Relaxed structures: Ge4RuP4

In Ge4RuP4, one P atom in 16 (site 4 of 4) was replaced by S or As. All runs used one cell of 36 atoms, in which the atoms and the lattice relaxed.

Ge4RuP4 (P1), relaxed in r2SCAN (our DFT code):
36
Lattice="4.2267 5.151 5.8908 -4.6513 -5.7771 5.8862 5.9347 -5.1424 -5.8903" pbc="T T T"
Ge 3.681 -3.471 -3.366
P 4.7 -4.235 -1.399
Ge 5.814 -2.257 -0.703
Ru 3.177 -5.465 -0.003
Ru 5.076 -0.003 -0.001
P 0.42 -8.827 0.69
P 2.318 -3.365 0.692
P 7.399 -3.36 0.692
Ge 1.561 -6.824 1.316
Ge 3.46 -1.362 1.318
Ge 8.541 -1.357 1.318
P -0.391 -5.535 1.821
P 4.689 -5.53 1.821
P 1.507 -0.073 1.823
P 6.588 -0.068 1.823
Ge 0.929 -3.786 2.523
Ge 6.009 -3.782 2.523
Ge 2.827 1.676 2.525
P 2.581 -7.665 3.305
P -0.601 -2.208 3.307
P 4.48 -2.203 3.307
Ge -1.189 -5.879 4.033
Ge 3.892 -5.875 4.034
Ge 0.71 -0.417 4.036
Ge 5.79 -0.413 4.036
P -3.133 -4.555 4.489
P 1.947 -4.55 4.49
P 3.846 0.911 4.492
Ge -2.019 -2.576 5.186
Ge 3.061 -2.572 5.186
Ge 4.96 2.89 5.188
Ru 2.323 -0.318 5.888
Ru 4.222 5.144 5.89
P -0.434 -3.68 6.58
Ge 0.707 -1.677 7.206
P 1.727 -2.519 9.195

Ge4RuP4 (P1), relaxed in r2SCAN+D3(BJ) (our DFT code):
36
Lattice="4.2078 5.1297 5.865 -4.6297 -5.75 5.857 5.9058 -5.12 -5.8639" pbc="T T T"
Ge 3.665 -3.453 -3.352
P 4.677 -4.217 -1.393
Ge 5.782 -2.247 -0.698
Ru 3.162 -5.44 -0.004
Ru 5.053 -0.003 0
P 0.42 -8.785 0.682
P 2.31 -3.348 0.686
P 7.367 -3.343 0.686
Ge 1.554 -6.792 1.308
Ge 3.444 -1.355 1.312
Ge 8.501 -1.35 1.312
P -0.39 -5.509 1.811
P 4.667 -5.504 1.811
P 1.5 -0.072 1.814
P 6.557 -0.067 1.815
Ge 0.926 -3.765 2.509
Ge 5.983 -3.76 2.509
Ge 2.816 1.672 2.512
P 2.566 -7.631 3.289
P -0.601 -2.198 3.292
P 4.456 -2.194 3.292
Ge -1.183 -5.852 4.013
Ge 3.873 -5.847 4.014
Ge 0.707 -0.414 4.017
Ge 5.764 -0.41 4.018
P -3.119 -4.534 4.467
P 1.938 -4.529 4.468
P 3.828 0.908 4.472
Ge -2.014 -2.564 5.162
Ge 3.043 -2.559 5.163
Ge 4.933 2.878 5.166
Ru 2.313 -0.315 5.86
Ru 4.204 5.122 5.864
P -0.429 -3.661 6.547
Ge 0.705 -1.667 7.173
P 1.717 -2.506 9.153

Ge4RuP4 (P1), relaxed in CAM-B3LYP (our DFT code):
36
Lattice="4.2374 5.1649 5.904 -4.6612 -5.7963 5.9012 5.9469 -5.1557 -5.902" pbc="T T T"
Ge 3.68 -3.484 -3.369
P 4.727 -4.237 -1.421
Ge 5.842 -2.266 -0.712
Ru 3.173 -5.498 -0.005
Ru 5.076 -0.019 -0.004
P 0.398 -8.841 0.71
P 2.302 -3.363 0.711
P 7.394 -3.358 0.712
Ge 1.556 -6.848 1.328
Ge 3.459 -1.37 1.329
Ge 8.551 -1.365 1.33
P -0.381 -5.549 1.843
P 4.711 -5.545 1.844
P 1.523 -0.071 1.844
P 6.615 -0.066 1.845
Ge 0.922 -3.802 2.533
Ge 6.015 -3.797 2.534
Ge 2.826 1.677 2.534
P 2.597 -7.684 3.309
P -0.592 -2.21 3.309
P 4.5 -2.205 3.31
Ge -1.194 -5.901 4.04
Ge 3.898 -5.896 4.041
Ge 0.709 -0.422 4.041
Ge 5.801 -0.418 4.042
P -3.123 -4.559 4.48
P 1.969 -4.555 4.481
P 3.872 0.923 4.482
Ge -2.009 -2.588 5.189
Ge 3.084 -2.584 5.19
Ge 4.987 2.895 5.191
Ru 2.318 -0.337 5.898
Ru 4.221 5.141 5.899
P -0.456 -3.681 6.613
Ge 0.701 -1.688 7.231
P 1.742 -2.523 9.212

Ge4RuP4 (P1), relaxed in rev-vdW-DF2 (CP2K):
36
Lattice="4.2702 5.2067 5.957 -4.705 -5.8372 5.9545 6.0039 -5.1992 -5.9614" pbc="T T T"
Ge 3.733 -3.506 -3.411
P 4.746 -4.29 -1.407
Ge 5.866 -2.28 -0.704
Ru 3.216 -5.518 -0.006
Ru 5.135 0.002 -0.003
P 0.441 -8.926 0.684
P 2.36 -3.406 0.686
P 7.497 -3.402 0.684
Ge 1.584 -6.888 1.323
Ge 3.503 -1.368 1.326
Ge 8.64 -1.364 1.323
P -0.406 -5.59 1.834
P 4.731 -5.587 1.832
P 1.513 -0.07 1.836
P 6.65 -0.067 1.834
Ge 0.947 -3.823 2.546
Ge 6.084 -3.82 2.543
Ge 2.866 1.697 2.548
P 2.602 -7.752 3.342
P -0.616 -2.236 3.347
P 4.521 -2.232 3.344
Ge -1.199 -5.943 4.085
Ge 3.938 -5.939 4.083
Ge 0.72 -0.423 4.087
Ge 5.857 -0.419 4.085
P 1.96 -4.607 4.55
P -3.177 -4.611 4.552
P 3.879 0.913 4.552
Ge -2.057 -2.601 5.255
Ge 3.08 -2.597 5.253
Ge 4.999 2.923 5.255
Ru 2.349 -0.315 5.954
Ru 4.268 5.205 5.956
P -0.426 -3.723 6.643
Ge 0.717 -1.685 7.282
P 1.736 -2.549 9.301

S substituting for P (site 4 of 4) in Ge4RuP4 (P1), 1 in 16, relaxed in r2SCAN (our DFT code):
36
Lattice="4.2311 5.1515 5.9037 -4.672 -5.7797 5.9121 5.9611 -5.1445 -5.9163" pbc="T T T"
Ge 3.774 -3.504 -3.417
P 4.716 -4.239 -1.402
Ge 5.835 -2.259 -0.711
Ru 3.185 -5.456 -0.009
Ru 5.088 -0.008 -0.009
P 0.453 -8.82 0.656
P 2.317 -3.372 0.696
P 7.412 -3.369 0.687
Ge 1.581 -6.821 1.315
Ge 3.469 -1.368 1.313
Ge 8.559 -1.366 1.318
P -0.398 -5.549 1.821
P 4.687 -5.525 1.821
P 1.519 -0.067 1.829
P 6.6 -0.057 1.819
Ge 0.926 -3.792 2.535
Ge 6.017 -3.783 2.521
Ge 2.837 1.685 2.539
P 2.586 -7.669 3.316
P -0.608 -2.212 3.322
P 4.493 -2.194 3.309
Ge 3.897 -5.879 4.046
Ge 0.707 -0.418 4.043
Ge 5.804 -0.399 4.043
Ge -1.182 -5.849 4.051
P -3.161 -4.565 4.508
P 1.949 -4.555 4.51
P 3.847 0.916 4.516
Ge -2.033 -2.579 5.209
Ge 3.072 -2.573 5.191
Ge 4.905 2.884 5.294
Ru 2.314 -0.326 5.905
Ru 4.228 5.147 5.905
P -0.448 -3.692 6.605
Ge 0.672 -1.653 7.152
S 1.738 -2.567 9.235

S substituting for P (site 4 of 4) in Ge4RuP4 (P1), 1 in 16, relaxed in PBEsol (our DFT code):
36
Lattice="4.2147 5.127 5.8831 -4.645 -5.7497 5.8829 5.9292 -5.1212 -5.8883" pbc="T T T"
Ge 3.757 -3.49 -3.405
P 4.683 -4.228 -1.379
Ge 5.794 -2.248 -0.691
Ru 3.179 -5.423 -0.006
Ru 0.002 0.003 0.005
Ru 5.07 -0.001 -0.004
P 0.467 -8.778 0.637
P 2.331 -3.359 0.677
P 7.399 -3.356 0.674
Ge 1.582 -6.78 1.307
Ge 3.46 -1.353 1.306
Ge 8.525 -1.351 1.318
P -0.404 -5.526 1.799
P 4.657 -5.505 1.807
P 1.501 -0.073 1.81
P 6.554 -0.066 1.806
Ge 0.932 -3.768 2.515
Ge 6 -3.763 2.507
Ge 2.831 1.679 2.521
P 2.568 -7.635 3.308
P -0.612 -2.203 3.314
P 4.465 -2.189 3.303
Ge -1.168 -5.811 4.037
Ge 3.888 -5.846 4.038
Ge 0.712 -0.411 4.032
Ge 5.785 -0.397 4.038
P -3.154 -4.548 4.499
P 1.933 -4.541 4.501
P 3.823 0.901 4.506
Ge -2.034 -2.564 5.201
Ge 3.043 -2.558 5.182
Ge 4.878 2.871 5.282
Ru 2.316 -0.315 5.882
P -0.422 -3.679 6.56
Ge 0.683 -1.643 7.124
S 1.728 -2.551 9.2

S substituting for P (site 4 of 4) in Ge4RuP4 (P1), 1 in 16, relaxed in r2SCAN+D3(BJ) (our DFT code):
36
Lattice="4.21 5.1309 5.8783 -4.6497 -5.7479 5.8798 5.9341 -5.1254 -5.8916" pbc="T T T"
Ge 3.761 -3.485 -3.407
P 4.694 -4.221 -1.4
Ge 5.804 -2.252 -0.707
Ru 3.171 -5.431 -0.014
Ru -0.001 -0.002 0.002
Ru 5.064 -0.009 -0.01
P 0.458 -8.777 0.643
P 2.309 -3.354 0.687
P 7.384 -3.352 0.679
Ge 1.575 -6.788 1.304
Ge 3.453 -1.361 1.307
Ge 8.518 -1.357 1.311
P -0.396 -5.525 1.809
P 4.668 -5.498 1.807
P 1.512 -0.067 1.82
P 6.57 -0.055 1.81
Ge 0.922 -3.77 2.517
Ge 5.994 -3.761 2.504
Ge 2.824 1.681 2.525
P 2.572 -7.633 3.297
P -0.609 -2.201 3.306
P 4.47 -2.185 3.293
Ge -1.177 -5.823 4.027
Ge 3.881 -5.849 4.022
Ge 0.703 -0.414 4.024
Ge 5.776 -0.395 4.022
P -3.144 -4.542 4.483
P 1.94 -4.532 4.483
P 3.828 0.913 4.492
Ge -2.028 -2.564 5.184
Ge 3.053 -2.559 5.166
Ge 4.876 2.874 5.271
Ru 2.305 -0.322 5.876
P -0.442 -3.669 6.569
Ge 0.67 -1.643 7.122
S 1.72 -2.552 9.193

S substituting for P (site 4 of 4) in Ge4RuP4 (P1), 1 in 16, relaxed in HSE06 (our DFT code):
36
Lattice="4.2088 5.1374 5.8883 -4.6526 -5.7524 5.8903 5.9482 -5.1408 -5.9051" pbc="T T T"
Ge 3.765 -3.5 -3.423
P 4.705 -4.234 -1.41
Ge 5.815 -2.259 -0.708
Ru 3.182 -5.442 -0.017
Ru 5.069 -0.014 -0.012
Ru 10.154 -0.004 -0.016
P 0.47 -8.794 0.641
P 2.318 -3.363 0.691
P 7.4 -3.365 0.678
Ge 1.583 -6.795 1.303
Ge 3.458 -1.36 1.31
Ge 8.531 -1.36 1.311
P -0.395 -5.538 1.812
P 4.675 -5.518 1.809
P 1.507 -0.073 1.823
P 6.571 -0.066 1.811
Ge 0.924 -3.779 2.517
Ge 6.003 -3.776 2.501
Ge 2.822 1.677 2.527
P 2.583 -7.646 3.298
P -0.604 -2.2 3.312
P 4.482 -2.192 3.296
Ge 3.891 -5.858 4.029
Ge -1.177 -5.828 4.034
Ge 0.705 -0.408 4.034
Ge 5.785 -0.395 4.031
P -3.146 -4.548 4.488
P 1.944 -4.543 4.486
P 3.83 0.911 4.499
Ge -2.029 -2.562 5.196
Ge 3.059 -2.564 5.175
Ge 4.875 2.876 5.289
Ru 2.307 -0.325 5.885
P -0.442 -3.676 6.582
Ge 0.669 -1.643 7.133
S 1.722 -2.552 9.204

S substituting for P (site 4 of 4) in Ge4RuP4 (P1), 1 in 16, relaxed in rev-vdW-DF2 (CP2K):
36
Lattice="4.2731 5.2119 5.9741 -4.728 -5.839 5.9821 6.0366 -5.2092 -5.9947" pbc="T T T"
Ge 3.827 -3.547 -3.468
P 4.767 -4.3 -1.412
Ge 5.892 -2.285 -0.716
Ru 3.231 -5.512 -0.014
Ru 0.001 -0.002 0.003
Ru 5.151 -0.004 -0.012
P 0.479 -8.925 0.642
P 2.365 -3.415 0.688
P 7.517 -3.416 0.675
Ge 1.607 -6.889 1.317
Ge 3.515 -1.374 1.321
Ge 8.661 -1.376 1.324
P -0.41 -5.61 1.832
P 4.733 -5.584 1.831
P 1.525 -0.068 1.841
P 6.663 -0.059 1.829
Ge 6.096 -3.823 2.538
Ge 0.945 -3.831 2.556
Ge 2.87 1.706 2.56
P 2.608 -7.76 3.349
P 4.537 -2.224 3.346
P -0.623 -2.241 3.366
Ge -1.193 -5.905 4.103
Ge 3.943 -5.948 4.095
Ge 0.717 -0.424 4.095
Ge 5.873 -0.407 4.093
P -3.21 -4.618 4.575
P 1.963 -4.613 4.57
P 3.879 0.915 4.573
Ge -2.074 -2.6 5.281
Ge 3.091 -2.597 5.257
Ge 4.951 2.921 5.353
Ru 2.342 -0.321 5.977
P -0.441 -3.736 6.67
Ge 0.678 -1.661 7.237
S 1.742 -2.59 9.345

As substituting for P (site 4 of 4) in Ge4RuP4 (P1), 1 in 16, relaxed in r2SCAN (our DFT code):
36
Lattice="4.2333 5.161 5.9046 -4.6606 -5.7859 5.8993 5.9488 -5.1544 -5.9059" pbc="T T T"
Ge 3.737 -3.521 -3.395
P 4.723 -4.25 -1.402
Ge 5.829 -2.258 -0.708
Ru 3.18 -5.469 -0.007
Ru 5.094 0.005 0.002
P 0.438 -8.841 0.676
P 2.322 -3.371 0.705
P 7.413 -3.376 0.687
Ge 1.565 -6.83 1.317
Ge 3.468 -1.358 1.318
Ge 8.558 -1.375 1.321
P -0.39 -5.537 1.825
P 4.689 -5.531 1.819
P 1.512 -0.067 1.827
P 6.611 -0.083 1.825
Ge 0.938 -3.793 2.538
Ge 6.021 -3.789 2.524
Ge 2.834 1.684 2.535
P 2.589 -7.675 3.309
P -0.601 -2.213 3.318
P 4.493 -2.203 3.31
Ge 3.903 -5.886 4.041
Ge 0.715 -0.42 4.041
Ge 5.803 -0.407 4.042
Ge -1.173 -5.851 4.051
P -3.141 -4.557 4.497
P 1.959 -4.558 4.504
P 3.844 0.903 4.509
Ge -2.037 -2.574 5.195
Ge 3.074 -2.576 5.194
Ge 4.924 2.873 5.263
Ru 2.324 -0.322 5.891
Ru 4.227 5.15 5.906
P -0.448 -3.681 6.587
Ge 0.676 -1.661 7.177
As 1.709 -2.545 9.223

As substituting for P (site 4 of 4) in Ge4RuP4 (P1), 1 in 16, relaxed in PBEsol (our DFT code):
36
Lattice="4.2111 5.1326 5.8829 -4.6336 -5.754 5.8757 5.9199 -5.1304 -5.8821" pbc="T T T"
Ge 3.733 -3.502 -3.389
P 4.692 -4.241 -1.383
Ge 5.787 -2.247 -0.694
Ru 3.172 -5.433 -0.006
Ru 0 -0.002 0.002
P 0.46 -8.8 0.656
P 2.33 -3.359 0.691
P 7.397 -3.368 0.67
Ge 1.566 -6.786 1.307
Ge 8.522 -1.364 1.313
Ge 3.458 -1.344 1.309
P -0.399 -5.514 1.808
P 4.657 -5.506 1.804
P 1.494 -0.071 1.812
P 6.567 -0.089 1.809
Ge 0.945 -3.773 2.524
Ge 6.004 -3.766 2.511
Ge 2.83 1.679 2.522
P 2.571 -7.639 3.299
P -0.605 -2.208 3.309
P 4.464 -2.195 3.302
Ge 3.894 -5.853 4.031
Ge -1.159 -5.817 4.04
Ge 0.717 -0.416 4.032
Ge 5.781 -0.4 4.033
P -3.133 -4.544 4.491
P 1.944 -4.546 4.5
P 3.816 0.887 4.505
Ge -2.041 -2.558 5.184
Ge 3.047 -2.563 5.185
Ge 4.882 2.856 5.262
Ru 0.441 -5.744 5.881
Ru 2.319 -0.315 5.871
P -0.427 -3.668 6.546
Ge 0.677 -1.645 7.144
As 1.69 -2.542 9.193

As substituting for P (site 4 of 4) in Ge4RuP4 (P1), 1 in 16, relaxed in r2SCAN+D3(BJ) (our DFT code):
36
Lattice="4.213 5.1389 5.8778 -4.6379 -5.7589 5.8703 5.9195 -5.1321 -5.8787" pbc="T T T"
Ge 3.723 -3.503 -3.382
P 4.7 -4.232 -1.395
Ge 5.797 -2.248 -0.704
Ru 3.166 -5.443 -0.007
Ru 5.07 0.005 0.002
P 0.44 -8.799 0.669
P 2.314 -3.354 0.7
P 7.381 -3.359 0.681
Ge 1.558 -6.797 1.31
Ge 3.452 -1.351 1.311
Ge 8.517 -1.368 1.315
P -0.389 -5.511 1.815
P 4.666 -5.507 1.81
P 1.505 -0.068 1.819
P 6.579 -0.081 1.816
Ge 0.936 -3.774 2.524
Ge 5.992 -3.769 2.508
Ge 2.821 1.679 2.521
P 2.573 -7.642 3.293
P -0.601 -2.205 3.303
P 4.468 -2.193 3.295
Ge 3.885 -5.859 4.021
Ge -1.167 -5.824 4.031
Ge 0.711 -0.419 4.023
Ge 5.775 -0.404 4.024
P -3.126 -4.536 4.474
P 1.95 -4.538 4.483
P 3.825 0.899 4.488
Ge -2.032 -2.562 5.171
Ge 3.056 -2.564 5.171
Ge 4.896 2.861 5.242
Ru 2.314 -0.319 5.864
Ru 4.208 5.129 5.88
P -0.443 -3.663 6.553
Ge 0.673 -1.653 7.143
As 1.698 -2.535 9.181

As substituting for P (site 4 of 4) in Ge4RuP4 (P1), 1 in 16, relaxed in CAM-B3LYP (our DFT code):
36
Lattice="4.2419 5.1738 5.9147 -4.6696 -5.8077 5.9156 5.9622 -5.1687 -5.9156" pbc="T T T"
Ge 3.732 -3.533 -3.396
P 4.75 -4.254 -1.425
Ge 5.856 -2.269 -0.718
Ru 3.178 -5.505 -0.005
Ru 5.094 -0.012 -0.002
P 0.416 -8.86 0.701
P 2.307 -3.371 0.724
P 7.406 -3.375 0.708
Ge 1.561 -6.858 1.332
Ge 3.468 -1.368 1.329
Ge 8.568 -1.384 1.333
P -0.377 -5.553 1.85
P 4.712 -5.553 1.844
P 1.527 -0.071 1.849
P 6.637 -0.083 1.847
Ge 0.932 -3.81 2.547
Ge 6.023 -3.81 2.533
Ge 2.828 1.682 2.54
P 2.605 -7.699 3.315
P -0.592 -2.218 3.321
P 4.514 -2.209 3.312
Ge 0.713 -0.427 4.047
Ge 5.812 -0.416 4.048
Ge -1.177 -5.875 4.059
Ge 3.908 -5.912 4.05
P -3.13 -4.562 4.487
P 1.98 -4.564 4.495
P 3.868 0.914 4.496
Ge -2.024 -2.588 5.199
Ge 3.095 -2.59 5.198
Ge 4.955 2.878 5.255
Ru 2.319 -0.341 5.901
Ru 4.224 5.146 5.914
P -0.469 -3.685 6.621
Ge 0.673 -1.676 7.205
As 1.729 -2.55 9.238

As substituting for P (site 4 of 4) in Ge4RuP4 (P1), 1 in 16, relaxed in HSE06 (our DFT code):
36
Lattice="4.22 5.144 5.8905 -4.6423 -5.7683 5.8839 5.9307 -5.1413 -5.8888" pbc="T T T"
Ge 3.728 -3.515 -3.388
P 4.71 -4.242 -1.397
Ge 5.81 -2.253 -0.702
Ru 3.173 -5.455 -0.005
Ru 5.079 0.002 0.003
P 0.443 -8.816 0.673
P 2.319 -3.362 0.702
P 7.394 -3.369 0.685
Ge 1.563 -6.806 1.314
Ge 3.459 -1.351 1.314
Ge 8.532 -1.37 1.319
P -0.391 -5.525 1.821
P 4.673 -5.521 1.817
P 1.504 -0.073 1.824
P 6.586 -0.089 1.822
Ge 0.938 -3.786 2.53
Ge 6.005 -3.783 2.517
Ge 2.826 1.675 2.527
P 2.585 -7.653 3.301
P -0.598 -2.207 3.309
P 4.481 -2.197 3.302
Ge 3.898 -5.868 4.036
Ge -1.162 -5.83 4.045
Ge 0.717 -0.417 4.036
Ge 5.79 -0.404 4.038
P -3.13 -4.545 4.485
P 1.956 -4.549 4.494
P 3.832 0.896 4.498
Ge -2.031 -2.566 5.185
Ge 3.065 -2.57 5.186
Ge 4.908 2.863 5.254
Ru 2.319 -0.323 5.877
Ru 4.214 5.133 5.892
P -0.442 -3.672 6.569
Ge 0.676 -1.654 7.158
As 1.708 -2.539 9.2

As substituting for P (site 4 of 4) in Ge4RuP4 (P1), 1 in 16, relaxed in rev-vdW-DF2 (CP2K):
36
Lattice="4.2738 5.2145 5.9705 -4.7132 -5.8477 5.9724 6.02 -5.212 -5.9784" pbc="T T T"
Ge 3.795 -3.556 -3.446
P 4.771 -4.307 -1.411
Ge 5.882 -2.283 -0.711
Ru 3.222 -5.521 -0.007
Ru -0.001 -0.003 0.003
P 0.465 -8.942 0.67
P 2.363 -3.414 0.704
P 7.511 -3.421 0.679
Ge 1.591 -6.894 1.326
Ge 3.513 -1.365 1.325
Ge 8.656 -1.384 1.326
P -0.405 -5.598 1.841
P 4.732 -5.59 1.831
P 1.518 -0.067 1.841
P 6.674 -0.082 1.834
Ge 6.094 -3.83 2.545
Ge 0.956 -3.837 2.564
Ge 2.87 1.703 2.557
P 2.612 -7.765 3.348
P 4.536 -2.232 3.348
P -0.615 -2.246 3.359
Ge 3.951 -5.954 4.092
Ge -1.182 -5.919 4.107
Ge 0.724 -0.429 4.094
Ge 5.87 -0.413 4.091
P -3.185 -4.616 4.562
P 1.973 -4.618 4.568
P 3.874 0.901 4.571
Ge -2.077 -2.6 5.266
Ge 3.094 -2.603 5.263
Ge 4.956 2.901 5.34
Ru 0.441 -5.837 5.973
Ru 2.35 -0.321 5.96
P -0.442 -3.726 6.653
Ge 0.683 -1.67 7.254
As 1.709 -2.586 9.335
